Computed properties of Zn5CdTe5Se (Cm)

This crystal was derived from CdSe (R3m) by replacing 83.3% of the Se by Te in an ordered pattern, then replacing 83.3% of the Cd by Zn in an ordered pattern.

Our DFT code relaxed the cell in HSE06, with our DFT code's soft PAW datasets, plane waves to 420 eV, Gaussian smearing of 0.02 eV, and energies, forces and stresses corrected to twice the k-points along each axis by r2SCAN's change. That geometry also served for G0W0@HSE06 (VASP).

Computing times, on virtual CPUs of a shared AMD EPYC server
Method | k-points | One run
HSE06 (our DFT code) | 3×2×3 | 2 min on 2 CPUs
r2SCAN (our DFT code) | 5×3×5 | 3.2 min on 1 CPU
HLE17 (VASP) | 5×3×5 | not given
GLLB-SC (GPAW) | 5×3×5 | not given
G0W0@HSE06 (VASP) | 2×1×2 | not given
evGW0@r2SCAN (VASP) | 2×1×2 | not given
One run is the wall time to compute the 12-atom cell from scratch, at fixed geometry with those k-points, plus any analysis of its bands, orbitals and charges, which differs between methods. Semilocal runs correct the energies, forces and stresses of HSE06 (our DFT code) for a coarse k-mesh, and a single run's time leaves them out.

The G0W0@HSE06 gap is rough, as its basis and k-mesh aren't fully converged. Spin-orbit coupling is left out of the properties listed below, though the crystal holds Te. The HSE06 k-mesh is coarse, which can put its gap about 0.1 eV off.

{"space_group": "Cm (No. 8)", "abc_angstrom": [21.551, 4.335, 7.506], "angles": [90, 96.63, 90], "sites": [["Te", "2a", 0.8775, 0, 0.9591], ["Te", "2a", 0.3761, 0, 0.4578], ["Te", "2a", 0.5429, 0, 0.8466], ["Se", "2a", 0.034, 0, 0.3458], ["Te", "2a", 0.2106, 0, 0.7457], ["Te", "2a", 0.7107, 0, 0.2278], ["Zn", "2a", 0.0025, 0, 0.0113], ["Zn", "2a", 0.5006, 0, 0.4908], ["Zn", "2a", 0.667, 0, 0.8882], ["Cd", "2a", 0.1579, 0, 0.3873], ["Zn", "2a", 0.8347, 0, 0.2769], ["Zn", "2a", 0.3351, 0, 0.7792]]}

Property | Method and value
Band gap (eV) | HSE06 gives 1.64, G0W0@HSE06 gives 2.02
Formation energy (eV/atom) | HSE06 gives −0.631
Volume per atom (Å³) | HSE06 gives 29.02

In HSE06 the gap is direct in this ordered cell. The self-consistent evGW0@r2SCAN in the program VASP gives a band gap of 1.90 eV. Local-orbital WC in the program GPAW disagrees on the band gap, giving 0.60 eV. BLYP in the program VASP disagrees on the band gap, giving 0.63 eV.

At 0 K, HSE06 finds no imaginary vibration at the zone centre. Its HSE06 energy of mixing from Cd6Te5Se and Zn6Te5Se in the Cm structure is +11 meV/atom.